Relaxed structures from a DFT study of interstitial O in BAs (F-43m); neutral

They can include metastable forms, forms that only their symmetry keeps from distorting, and reference structures, such as a clean host or a free molecule. Many lattices were held, and may come from another functional.

A supercell with the defect (32 As, 32 B and 1 O atoms), relaxed in r2SCAN:
65
Lattice="0 9.573 0 -9.573 0 0 0 0 9.573" pbc="T T T"
B -2.366 2.397 0.016
B -9.567 4.781 0.002
B -4.783 4.814 0.016
B -2.4 7.186 0.002
B -4.659 0.058 0.104
B -7.122 2.522 0.104
As -8.344 1.19 1.162
As -1.178 3.591 1.205
As -8.373 5.987 1.2
As -3.589 6.002 1.205
As -5.99 8.409 1.162
As -1.193 8.38 1.2
As -3.504 1.22 1.286
As -5.961 3.676 1.286
B -7.176 0.004 2.384
B -9.555 2.372 2.379
B -4.766 2.414 2.432
B -7.187 4.821 2.434
B -2.391 4.789 2.395
B -4.808 7.198 2.379
B -0.003 7.177 2.389
B -2.36 9.567 2.434
As -5.983 1.198 3.59
As -1.183 1.188 3.596
As -8.375 3.578 3.587
As -3.576 3.604 3.619
As -5.992 5.997 3.596
As -1.2 5.98 3.59
As -8.38 8.374 3.576
As -3.602 8.378 3.587
B -7.186 2.379 4.787
B -2.383 2.385 4.797
B -4.795 4.797 4.797
B -0.01 4.761 4.777
B -7.196 7.159 4.767
B -2.419 7.17 4.777
B -4.802 9.568 4.787
B -0.021 9.557 4.766
As -8.417 1.171 5.942
As -6.009 8.337 5.943
As -3.591 1.186 5.983
As -5.994 3.589 5.983
As -1.193 3.578 5.999
As -8.399 5.955 5.966
As -3.603 5.987 5.999
As -1.226 8.355 5.966
B -0.119 7.061 7.144
B -7.399 9.355 7.068
B -9.556 2.376 7.188
B -4.747 2.434 7.161
B -7.183 4.788 7.177
B -2.413 4.768 7.182
B -4.804 7.197 7.188
B -2.392 9.57 7.177
O -6.874 0.309 8.231
As -8.548 8.205 8.316
As -1.191 1.189 8.375
As -8.35 3.589 8.385
As -3.571 3.609 8.398
As -1.249 5.931 8.383
As -5.991 5.989 8.375
As -3.591 8.403 8.385
As -5.695 1.485 8.661
B -7.209 7.181 9.541
B 0 9.544 9.541

A supercell with the defect (108 As, 108 B and 1 O atoms), relaxed in r2SCAN:
217
Lattice="0 14.3596 0 -14.3596 0 0 0 0 14.3596" pbc="T T T"
B -4.781 0.001 0.003
B -7.144 2.412 0.022
B -14.347 4.783 0
B -9.554 4.822 0.022
B -4.772 4.795 0.003
B -11.965 7.185 0.003
B -7.172 7.194 0.003
B -2.391 7.177 0
B -4.789 9.575 0
B -7.184 11.979 0
B -9.44 0.063 0.107
B -11.904 2.526 0.107
As -13.128 1.193 1.162
As -3.582 1.197 1.198
As -5.958 3.607 1.211
As -1.186 3.585 1.192
As -13.158 5.99 1.204
As -8.36 6.008 1.211
As -3.581 5.986 1.201
As -10.769 8.384 1.198
As -5.981 8.385 1.201
As -1.198 8.373 1.2
As -13.165 10.771 1.19
As -8.381 10.78 1.192
As -3.593 10.768 1.2
As -10.773 13.198 1.162
As -5.976 13.167 1.204
As -1.196 13.161 1.19
As -8.281 1.228 1.292
As -10.738 3.685 1.292
B -11.956 0.01 2.385
B -7.127 0.004 2.447
B -14.34 2.384 2.373
B -9.545 2.421 2.435
B -4.77 2.397 2.402
B -11.962 4.839 2.447
B -7.168 4.799 2.404
B -2.383 4.785 2.392
B -9.569 7.196 2.402
B -4.781 7.185 2.394
B 0 7.182 2.396
B -11.969 9.577 2.391
B -7.181 9.583 2.392
B -2.393 9.574 2.392
B -14.358 11.968 2.387
B -9.582 11.986 2.373
B -4.785 11.966 2.396
B -2.389 14.357 2.391
As -10.762 1.204 3.593
As -5.951 1.203 3.622
As -1.186 1.196 3.581
As -13.158 3.591 3.591
As -8.356 3.61 3.621
As -3.578 3.593 3.594
As -10.763 6.015 3.622
As -5.975 5.992 3.598
As -1.192 5.981 3.591
As -13.162 8.38 3.59
As -8.373 8.389 3.594
As -3.588 8.378 3.592
As -10.771 10.78 3.581
As -5.985 10.774 3.591
As -1.196 10.771 3.585
As -13.158 13.168 3.58
As -8.376 13.168 3.591
As -3.587 13.164 3.59
B -14.356 -0.001 4.78
B -9.57 0.004 4.789
B -4.771 0 4.799
B -11.962 2.396 4.789
B -7.164 2.4 4.805
B -2.383 2.391 4.784
B -14.358 4.782 4.786
B -9.566 4.802 4.805
B -4.779 4.789 4.79
B -11.966 7.195 4.799
B -7.177 7.187 4.79
B -2.392 7.178 4.785
B -9.575 9.584 4.784
B -4.788 9.574 4.785
B -0.002 9.573 4.781
B -11.967 11.97 4.78
B -7.184 11.968 4.786
B -2.394 11.964 4.781
As -13.162 1.195 5.98
As -8.373 1.199 5.987
As -3.584 1.196 5.984
As -10.767 3.593 5.987
As -5.973 3.595 5.996
As -1.193 3.587 5.985
As -13.162 5.98 5.981
As -8.371 5.993 5.996
As -3.586 5.983 5.987
As -10.77 8.383 5.984
As -5.983 8.38 5.987
As -1.197 8.373 5.98
As -13.165 10.767 5.974
As -8.379 10.773 5.985
As -3.593 10.769 5.98
As -10.771 13.163 5.98
As -5.986 13.164 5.981
As -1.199 13.161 5.974
B -7.18 0 7.18
B -9.573 2.393 7.182
B -4.779 2.393 7.185
B 0 2.388 7.18
B -11.966 4.786 7.18
B -7.176 4.79 7.188
B -2.391 4.782 7.181
B -9.573 7.187 7.185
B -4.787 7.179 7.18
B -0.003 7.17 7.174
B -11.971 9.564 7.168
B -7.184 9.575 7.181
B -2.399 9.567 7.173
B -9.578 11.966 7.18
B -4.796 11.963 7.174
B -0.008 11.958 7.166
B -11.97 14.355 7.176
B -2.402 14.355 7.168
As -10.773 1.193 8.373
As -5.983 1.196 8.377
As -1.217 1.186 8.358
As -13.16 3.586 8.378
As -8.377 3.589 8.379
As -3.585 3.588 8.382
As -10.77 5.983 8.377
As -5.982 5.984 8.382
As -1.197 5.976 8.376
As -13.168 8.364 8.365
As -8.378 8.381 8.382
As -3.594 8.373 8.376
As -10.78 10.75 8.358
As -5.99 10.77 8.376
As -1.205 10.761 8.367
As -13.176 13.149 8.359
As -8.38 13.165 8.378
As -3.602 13.158 8.365
B -11.986 11.924 9.533
B -0.042 14.339 9.533
B -4.788 -0.001 9.57
B -11.972 2.379 9.572
B -7.181 2.392 9.574
B -2.388 2.389 9.576
B -14.356 4.782 9.575
B -9.574 4.785 9.575
B -4.785 4.784 9.575
B -11.967 7.178 9.57
B -7.182 7.181 9.575
B -2.398 7.169 9.569
B -0.014 9.548 9.555
B -9.577 9.578 9.576
B -4.797 9.568 9.569
B -7.184 11.97 9.575
B -2.418 11.952 9.555
B -9.588 14.354 9.572
As -13.216 1.166 10.712
As -13.19 10.735 10.748
As -10.8 13.11 10.712
As -1.232 13.135 10.748
As -8.376 1.192 10.773
As -3.591 1.193 10.768
As -10.774 3.59 10.773
As -5.98 3.589 10.773
As -1.186 3.584 10.778
As -13.161 5.982 10.769
As -8.377 5.986 10.773
As -3.591 5.977 10.772
As -10.773 8.375 10.768
As -5.989 8.375 10.772
As -1.209 8.361 10.765
As -8.382 10.78 10.778
As -3.606 10.757 10.765
As -5.984 13.165 10.769
B -12.186 14.14 11.836
B -0.122 11.844 11.928
B -7.172 0.008 11.969
B -14.343 2.375 11.968
B -4.781 2.395 11.968
B -9.511 2.455 11.956
B -11.958 4.794 11.969
B -7.156 4.81 11.967
B -2.388 4.784 11.967
B -9.571 7.185 11.968
B -4.793 7.174 11.966
B -0.001 7.175 11.964
B -2.435 9.531 11.96
B -11.975 9.568 11.958
B -7.182 9.579 11.967
B -9.591 11.983 11.968
B -4.791 11.965 11.964
B -2.398 14.351 11.958
O -11.639 0.328 12.98
As -13.331 12.995 13.097
As -5.975 1.202 13.169
As -1.195 1.186 13.154
As -13.132 3.589 13.169
As -8.327 3.639 13.185
As -3.583 3.589 13.165
As -10.764 5.992 13.169
As -5.974 5.992 13.169
As -1.191 5.979 13.165
As -13.167 8.373 13.162
As -8.377 8.383 13.165
As -3.61 8.357 13.164
As -1.263 10.703 13.157
As -10.78 10.772 13.154
As -5.987 10.775 13.165
As -8.377 13.194 13.169
As -3.593 13.159 13.162
As -10.47 1.496 13.452
B -11.994 11.967 14.321
B 0.001 14.332 14.321
B -2.385 2.389 14.355
B -9.577 9.582 14.355
B -0.01 9.565 14.356
B -2.401 11.956 14.356

A supercell with the defect (32 As, 32 B and 1 O atoms), relaxed in HSE06 with r2SCAN's correction to the forces for the k-mesh:
65
Lattice="0 9.5368 0 -9.5368 0 0 0 0 9.5368" pbc="T T T"
B -2.352 2.393 0.012
B -4.759 4.8 0.012
B -4.635 0.061 0.102
B -7.091 2.518 0.102
As -8.309 1.189 1.157
As -1.169 3.581 1.2
As -8.337 5.968 1.194
As -3.571 5.983 1.2
As -5.963 8.38 1.157
As -1.184 8.352 1.194
As -3.487 1.219 1.281
As -5.933 3.666 1.281
B -7.143 0.009 2.372
B -9.513 2.368 2.367
B -4.742 2.41 2.419
B -7.155 4.808 2.422
B -2.376 4.776 2.383
B -9.534 7.155 2.376
B -4.784 7.176 2.367
B -2.344 9.534 2.422
As -5.956 1.196 3.575
As -1.175 1.187 3.582
As -8.34 3.568 3.572
As -3.559 3.594 3.604
As -5.965 5.978 3.582
As -1.192 5.961 3.576
As -8.344 8.345 3.561
As -3.584 8.349 3.572
B -7.165 7.137 4.745
B -0.016 9.524 4.745
B -4.777 0 4.766
B -7.153 2.375 4.766
B -2.368 2.381 4.776
B -0.004 4.748 4.756
B -4.771 4.784 4.776
B -2.404 7.148 4.756
As -8.382 1.17 5.918
As -8.363 5.935 5.943
As -5.982 8.307 5.918
As -1.217 8.326 5.943
As -3.574 1.185 5.96
As -5.967 3.579 5.959
As -1.185 3.567 5.976
As -3.585 5.967 5.976
B -7.366 9.323 7.035
B -2.376 0.003 7.146
B -4.723 2.429 7.131
B -7.149 4.776 7.146
B -0.114 7.038 7.113
B -9.514 2.373 7.158
B -2.398 4.754 7.152
B -4.779 7.175 7.158
O -6.843 0.311 8.198
As -1.183 1.188 8.342
As -5.964 5.969 8.342
As -8.511 8.178 8.282
As -8.315 3.579 8.352
As -3.554 3.598 8.365
As -1.241 5.912 8.351
As -3.573 8.374 8.353
As -5.67 1.482 8.629
B -9.525 4.768 9.535
B -7.175 7.16 9.501
B -2.384 7.164 9.535
B -9.529 9.514 9.501

A supercell with the defect (32 As, 32 B and 1 O atoms), relaxed in PBEsol with r2SCAN's correction to the forces for the k-mesh:
65
Lattice="0 9.5552 0 -9.5552 0 0 0 0 9.5552" pbc="T T T"
B -2.357 2.397 0.011
B -4.769 4.809 0.011
B -4.643 0.059 0.101
B -7.106 2.524 0.101
As -8.325 1.19 1.155
As -1.171 3.588 1.201
As -8.353 5.98 1.197
As -3.578 5.994 1.201
As -5.976 8.396 1.155
As -1.187 8.368 1.197
As -3.491 1.222 1.285
As -5.944 3.675 1.286
B -7.156 0.009 2.375
B -9.53 2.371 2.369
B -4.751 2.415 2.424
B -7.169 4.819 2.429
B -2.381 4.785 2.386
B -9.552 7.169 2.382
B -4.795 7.191 2.369
B -2.347 9.552 2.429
As -5.967 1.199 3.58
As -1.174 1.19 3.589
As -8.356 3.574 3.578
As -3.564 3.602 3.611
As -5.976 5.992 3.589
As -1.194 5.972 3.582
As -8.359 8.363 3.568
As -3.592 8.365 3.578
B -4.786 0 4.773
B -7.166 2.38 4.773
B -2.371 2.386 4.784
B -4.78 4.795 4.784
B -0.005 4.757 4.763
B -7.178 7.154 4.757
B -2.409 7.161 4.763
B -0.012 9.543 4.756
As -8.393 1.174 5.934
As -5.992 8.329 5.934
As -3.578 1.186 5.967
As -5.98 3.587 5.967
As -1.186 3.574 5.988
As -8.378 5.947 5.952
As -3.592 5.98 5.987
As -1.219 8.343 5.952
B -4.733 2.433 7.135
B -0.118 7.047 7.121
B -7.378 9.344 7.06
B -2.38 0.002 7.158
B -9.532 2.379 7.173
B -7.163 4.785 7.158
B -2.405 4.761 7.164
B -4.787 7.189 7.173
O -6.871 0.299 8.244
As -8.534 8.187 8.3
As -1.185 1.19 8.358
As -8.331 3.587 8.367
As -3.563 3.603 8.381
As -1.245 5.92 8.368
As -5.976 5.981 8.358
As -3.579 8.39 8.367
As -5.672 1.494 8.648
B -7.191 7.172 9.519
B -9.549 9.53 9.519
B -9.543 4.777 9.554
B -2.388 7.178 9.554
